Crystal record: Sc3CoCu2Al3 (P-62m)

Sc3CoCu2Al3 was built from Zr3RhCu2Al3 (P-62m) by replacing Zr by Sc, then replacing Rh by Co.

The geometry is from r2SCAN (VASP, 500 eV cutoff) under symmetry constraints. Single-point runs followed with all-electron WC (FLEUR).

Computing times, on virtual CPUs of a shared Intel Xeon server
Method | k-points | One run
r2SCAN (VASP) | 5×5×8 | not given
WC (FLEUR) | 5×5×8 | 7.8 min on 2 CPUs
TPSS (VASP) | 5×5×8 | not given
MS-B86bl (VASP) | 5×5×8 | not given
PBEsol+DMFT (w2dynamics) | 12×6×6 | not given
One run is the wall time to compute the 9-atom cell from scratch, at fixed geometry with those k-points, plus any analysis of its bands, orbitals and charges, which differs between methods. DMFT's k-points and times are for primitive cells, which can have fewer atoms, and one run covers its bands and all the iterations of its loop.

The properties listed below are for a state with no moment on Co. The density of states is a broadened average over interpolated bands, and can be 20% or more from the value at the Fermi level itself.

Method | Formation energy (eV/atom) | Volume per atom (Å³) | Density of states at E_F (states/eV per atom)
r2SCAN | −0.475 | 16.23 | 0.85
WC | n/a | n/a | 0.92

It has no band gap in r2SCAN, and the states at the Fermi level are mainly Sc d and Co d. The machine-learned potential MACE-MPA-0 has no result, as it relaxes the crystal to another structure. Dynamical mean-field theory (PBEsol+DMFT in w2dynamics; U = 7.3 eV and J = 0.88 eV on Co d) describes the paramagnet at 600 K. Such results depend on U and J. The paramagnet is a Fermi liquid. It has a mass enhancement of 1.1 and no large unscreened d moment.

data_Sc3CoCu2Al3
_symmetry_space_group_name_H-M 'P-62m'
_symmetry_Int_Tables_number 189
_cell_length_a 6.832
_cell_length_b 6.832
_cell_length_c 3.614
_cell_angle_alpha 90
_cell_angle_beta 90
_cell_angle_gamma 120
loop_
_atom_site_label
_atom_site_fract_x
_atom_site_fract_y
_atom_site_fract_z
Al1 0 0.2424 0.5
Cu1 0.3333 0.6667 0.5
Sc1 0 0.5908 0
Co1 0 0 0